Relaxed structures: Mn3GaN

In Mn3GaN, every Ga atom was replaced by Zn or Rh. Each began in the structure of Mn3GaN, and the atoms and the lattice relaxed within its symmetry.

Mn3ZnN (Pm-3m), spin-polarized, relaxed in PBEsol (VASP):
{"group": "Pm-3m", "cell": {"a": 3.731}, "sites": [["Mn", "3c", 0, 0.5, 0.5], ["N", "1b", 0.5, 0.5, 0.5], ["Zn", "1a", 0, 0, 0]]}

Mn3RhN (Pm-3m), relaxed in PBEsol (VASP) (doubtful):
{"group": "Pm-3m", "cell": {"a": 3.708}, "sites": [["Mn", "3c", 0, 0.5, 0.5], ["N", "1b", 0.5, 0.5, 0.5], ["Rh", "1a", 0, 0, 0]]}
